AsCrF6 (R-3)

This crystal was modelled from BiCrF6 (R-3) by replacing Bi by As.

Our DFT code relaxed the cell in r2SCAN, with our DFT code's soft PAW datasets, plane waves to 500 eV, Gaussian smearing of 0.02 eV. A copy was also relaxed with the hybrid HSE06 (our DFT code) and PBEsol (our DFT code).

Computing times, on virtual CPUs of a shared Intel Xeon server
Method | k-points | One run
r2SCAN (our DFT code) | 6×6×6 | 65 s on 1 CPU
PBEsol (our DFT code) | 6×6×6 | 72 s on 1 CPU
r2SCAN+rVV10 (our DFT code) | 6×6×6 | 64 s on 1 CPU
TM (VASP) | 6×6×6 | not given
HSE06 (our DFT code) | 6×6×6 | 1.7 min on 4 CPUs
r2SCAN50 (our DFT code) | 3×3×3 | 1.7 min on 1 CPU
RPA@r2SCAN (VASP) | n/a | not given
PBEsol+DMFT (w2dynamics) | 8×8×8 | not given
One run is the wall time to compute the 8-atom cell from scratch, at fixed geometry with those k-points, plus any analysis of its bands, orbitals and charges, which differs between methods. Semilocal runs correct the energies, forces and stresses of r2SCAN50 (our DFT code) for a coarse k-mesh, and a single run's time leaves them out. The RPA's time for a cell covers about twenty starts of its program, on the primitive cell and several k-meshes, which count as one run. DMFT's k-points and times are for primitive cells, which can have fewer atoms, and one run covers its bands and all the iterations of its loop.

Bulk AsCrF6 was computed with parallel spins. At its relaxed geometry under PBEsol, the lower of two antiparallel starts ends within 15 meV per magnetic atom, so the true order is left open.

data_AsCrF6
_symmetry_space_group_name_H-M 'R-3'
_symmetry_Int_Tables_number 148
_cell_length_a 5.107
_cell_length_b 5.107
_cell_length_c 13.799
_cell_angle_alpha 90
_cell_angle_beta 90
_cell_angle_gamma 120
loop_
_atom_site_label
_atom_site_fract_x
_atom_site_fract_y
_atom_site_fract_z
F1 0.0132 0.3787 0.2472
Cr1 0 0 0.5
As1 0 0 0

Cr has 6 F at 1.91 Å; As has 6 F at 2.05 Å.

At 0 K, r2SCAN finds no imaginary vibration at the zone centre, though the machine-learned potential PET-OMat-S finds a vibration that is very soft or unstable. The RPA's numerical error is about 5 meV per atom in a crystal with a clear gap and 15 in one without (40 in a magnetic metal), or at times three times that, so it doesn't resolve smaller differences. Its formation energies count from magnetic elements whose own energies can be 0.1 to 0.2 eV per atom off. In RPA@r2SCAN (VASP), at the r2SCAN geometry, this crystal's formation energy from the elements is −2.363 eV/atom.

Property | r2SCAN | HSE06 | PBEsol
Band gap (eV) | 2.64 | 4.40 | 1.49
Formation energy (eV/atom) | −2.526 | −2.474 | −2.270
Spin moment per atom (μB) | 0.38 | 0.38 | 0.38
Volume per atom (Å³) | 12.99 | 14.21 | 13.34
Bulk modulus (GPa) | n/a | n/a | 22
Harmonic-mean electron mass (m_e) | 1.034 | n/a | n/a

In r2SCAN the valence edge is mainly Cr d and F p; the conduction edge is mainly Cr d. r2SCAN50 typically makes a semiconductor's gap 2.2 eV too wide. The hybrid r2SCAN50 in our DFT code disagrees on the band gap, giving 8.34 eV. Dynamical mean-field theory (PBEsol+DMFT in w2dynamics; U = 5.7 eV and J = 0.7 eV on Cr d; a static U of 2 eV on As p and 12 eV on F p) describes the paramagnet at 600 K. Such results depend on U and J. The paramagnet is an insulator, but the Monte Carlo doesn't settle the size of its gap. It has unscreened d moments of up to 3.0 μB.